Crystal record: BaSr4Nb4O15 (P3m1)

This crystal was derived from Ba5Nb4O15 (P-3m1) by replacing 80% of the Ba by Sr in an ordered pattern.

We optimised the atoms and lattice with plane-wave HSE06 in VASP, keeping the symmetry. For comparison we relaxed it with r2SCAN (VASP) and the machine-learned potential MACE-MPA-0.

Computing times, on virtual CPUs of a shared Intel Xeon server
Method | k-points | One run
HSE06 (VASP) | 2×2×1 | 6.4 min on 8 CPUs
r2SCAN (VASP) | 4×4×2 | 3.1 min on 4 CPUs
MACE-MPA-0 | n/a | under 1 s on 1 CPU
One run is the wall time to compute the 24-atom cell from scratch, at fixed geometry with those k-points, plus any analysis of its bands, orbitals and charges, which differs between methods. Semilocal runs correct the energies, forces and stresses of HSE06 (VASP) for a coarse k-mesh, and a single run's time leaves them out.

A machine-learned potential finds that this structure, once disturbed, distorts and gains at least 11 meV per atom. The HSE06 k-mesh is coarse, which can put its gap about 0.1 eV off.

The crystal is trigonal (P3m1). Its primitive cell in extended XYZ format, in Å:
24
Lattice="5.6771 0 0 -2.8386 4.9166 0 0 0 11.6107" pbc="T T T"
O 0 4.915 0.013
O -1.418 2.459 0.013
O 1.418 2.459 0.013
O -1.417 4.096 4.497
O 4.255 0.821 7.134
O 0 1.641 4.497
O 2.839 3.274 7.134
O 1.417 4.096 4.497
O 1.422 0.821 7.134
O -1.422 4.099 9.411
O 4.259 0.819 2.222
O 0 1.635 9.411
O 2.839 3.279 2.222
O 1.422 4.099 9.411
O 1.418 0.819 2.222
Nb 0 0 3.663
Nb 0 0 7.949
Nb 0 3.278 10.396
Nb 2.839 1.639 1.201
Sr 0 0 0.004
Sr 0 3.278 2.495
Sr 2.839 1.639 9.084
Sr 0 3.278 6.496
Ba 2.839 1.639 4.985

Nb has 6 O at 1.83 to 2.19 Å.

Property | HSE06 | r2SCAN | MACE-MPA-0
Band gap (eV) | 4.20 | 3.13 | n/a
Formation energy (eV/atom) | −3.080 | −3.257 | −3.012
Volume per atom (Å³) | 13.50 | 13.60 | 14.19
Harmonic-mean electron mass (m_e) | n/a | 0.914 | n/a
Harmonic-mean hole mass (m_e) | n/a | 1.49 | n/a

In HSE06 the gap is nearly direct; the conduction edge is mainly Nb d.